Relaxed structures: Fe6Co2PtNi3

The amount of Ru in Fe6Co2PtNi3 was varied, by putting it in place of one Fe atom (site 2 of 3) in cells of 24 and 12 atoms. In each cell the atoms and the lattice relaxed.

Ru substituting for Fe (site 2 of 3) in Fe6Co2PtNi3 (Amm2), 8.33% Ru, spin-polarized, relaxed in PBEsol (VASP):
24
Lattice="-3.5459 5.0455 -0.0014 3.5459 5.0455 -0.0014 0 -2.5207 -7.5644" pbc="T T T"
Fe 0 -1.294 -6.39
Fe 0 1.292 -6.383
Fe 0 3.754 -6.376
Ru 0 6.327 -6.391
Ni -1.761 2.519 -5.056
Ni 1.761 2.519 -5.056
Pt -1.801 5.031 -5.018
Pt 1.801 5.031 -5.018
Fe 0 1.304 -3.698
Fe 0 3.736 -3.703
Fe 0 6.343 -3.711
Fe 0 8.77 -3.695
Co -1.776 2.524 -2.517
Co 1.776 2.524 -2.517
Ni -1.776 5.046 -2.463
Ni 1.776 5.046 -2.463
Fe 0 1.274 -1.262
Fe 0 3.781 -1.263
Fe 0 6.322 -1.27
Fe 0 8.838 -1.262
Co -1.773 2.535 -0.051
Co 1.773 2.535 -0.051
Ni -1.753 5.063 -0.033
Ni 1.753 5.063 -0.033

Ru substituting for Fe (site 2 of 3) in Fe6Co2PtNi3 (Amm2), 16.7% Ru, spin-polarized, relaxed in PBEsol (VASP):
12
Lattice="-3.5642 0 0 0 5.0494 -0.0064 0 -2.5152 -7.5606" pbc="T T T"
Fe 0 -1.292 -6.378
Ru 0 1.298 -6.39
Pt -1.782 -0.023 -5.004
Ni -1.782 2.521 -5.039
Fe 0 1.304 -3.71
Fe 0 3.729 -3.693
Ni -1.782 0 -2.466
Co -1.782 2.527 -2.516
Fe 0 1.282 -1.278
Fe 0 3.79 -1.266
Co -1.782 2.548 -0.052
Ni -1.782 0.036 -0.049
